Computed properties of Cd5SSe3Te (I4mm)

Cd5SSe3Te was modelled from Pb5SSe3Te (I4mm; itself made from PbSe by substitution) by replacing Pb by Cd.

r2SCAN: meta-GGA DFT (VASP), gave the structure
PBEsol: plane-wave DFT (VASP), relaxed for itself
MACE-MPA-0: machine-learned potential, relaxed for itself

Computing times, on virtual CPUs of a shared Intel Xeon server
Method | k-points | One run
r2SCAN (VASP) | 8×8×8 | 4 min on 4 CPUs
PBEsol (VASP) | 8×8×8 | 3.7 min on 2 CPUs
mBEEF (VASP) | 8×8×8 | 6.8 min on 2 CPUs
LAK (VASP) | 8×8×8 | 12 min on 2 CPUs
HSE06 (VASP) | 4×4×4 | 16 min on 16 CPUs
MACE-MPA-0 | n/a | under 1 s on 1 CPU
One run is the wall time to compute the 10-atom cell from scratch, at fixed geometry with those k-points, plus any analysis of its bands, orbitals and charges, which differs between methods.

A machine-learned potential finds that this structure, once disturbed, distorts and gains at least 156 meV per atom. The formation energy's elemental references include the S8 molecule. The density of states is a broadened average over interpolated bands, and can be 20% or more from the value at the Fermi level itself.

The crystal is tetragonal (I4mm). Its primitive cell in JSON:
{"lattice_angstrom": [[0.0, -4.0498, 0.0], [-4.0498, 0.0, 0.0], [2.0249, -2.0249, -14.512]], "species": ["S", "Se", "Se", "Se", "Te", "Cd", "Cd", "Cd", "Cd", "Cd"], "fractional": [[0.3037, 0.6963, 0.3926], [0.8986, 0.1014, 0.2028], [0.0951, 0.9049, 0.8098], [0.4953, 0.5047, 0.0094], [0.6991, 0.3009, 0.6017], [0.9998, 0.0002, 0.0003], [0.3984, 0.6016, 0.2031], [0.8048, 0.1952, 0.3904], [0.2123, 0.7877, 0.5753], [0.5927, 0.4073, 0.8146]]}

At 0 K, MACE-MPA-0 finds it unstable, with imaginary vibration at the zone centre (down to 33i cm⁻¹).

Property | r2SCAN | PBEsol | MACE-MPA-0
Formation energy (eV/atom) | −0.578 | −0.410 | −0.433
Volume per atom (Å³) | 23.80 | 23.04 | 24.44
Density of states at E_F (states/eV per atom) | 0.09 | 0.22 | n/a

It has no band gap in r2SCAN, and the states at the Fermi level are mainly Se p, Te p and Cd s.